Orthorhombic LaPd2Al from first principles

This crystal was built from SrPd2Al (Pmmn) by replacing Sr by La.

r2SCAN: meta-GGA DFT (our DFT code), gave the structure
PBEsol: plane-wave DFT (our DFT code), relaxed for itself

Computing times, on virtual CPUs of a shared Intel Xeon server
Method | k-points | One run
r2SCAN (our DFT code) | 8×5×6 | 2 min on 1 CPU
PBEsol (our DFT code) | 8×5×6 | 83 s on 1 CPU
r2SCAN+rVV10 (VASP) | 8×5×6 | not given
HSE06 (our DFT code) | 7×4×5 | 1.8 min on 4 CPUs
HSE12s+SOC (our DFT code) | 7×4×5 | 8.6 min on 12 CPUs
One run is the wall time to compute the 8-atom cell from scratch, at fixed geometry with those k-points, plus any analysis of its bands, orbitals and charges, which differs between methods.

The resistivity is only the part that phonons cause in a perfect, ordered crystal, by the Boltzmann equation with harmonic phonons and no thermal expansion. In tests, half of 74 compounds measured 1.1 to 2 times r2SCAN's value, or 1.2 to 2.1 times PBEsol's, in part from their defects. A quarter measured more, carbides often several times as much, and a few about a third less than was computed. The mean over directions is the inverse of the mean conductivity, and is near a polycrystal's value.

{"space_group": "Pmmn (No. 59, origin choice 1)", "abc_angstrom": [4.384, 6.911, 5.567], "angles": [90, 90, 90], "sites": [["Al", "2b", 0.5, 0, 0.3676], ["La", "2a", 0, 0, 0.8401], ["Pd", "4e", 0, 0.2008, 0.3479]]}

Formation energy (eV/atom): r2SCAN gives −0.899, PBEsol gives −0.842
Volume per atom (Å³): r2SCAN gives 21.08, PBEsol gives 20.41
Resistivity from phonons at 300 K (mean over directions), in μΩ cm: r2SCAN gives 26.3, PBEsol gives 25.7
Bulk modulus (GPa): PBEsol gives 87

It has no band gap in r2SCAN. It has none in HSE06 or HSE12s+SOC either.

At 0 K, r2SCAN finds no imaginary vibration in a supercell of 96 atoms.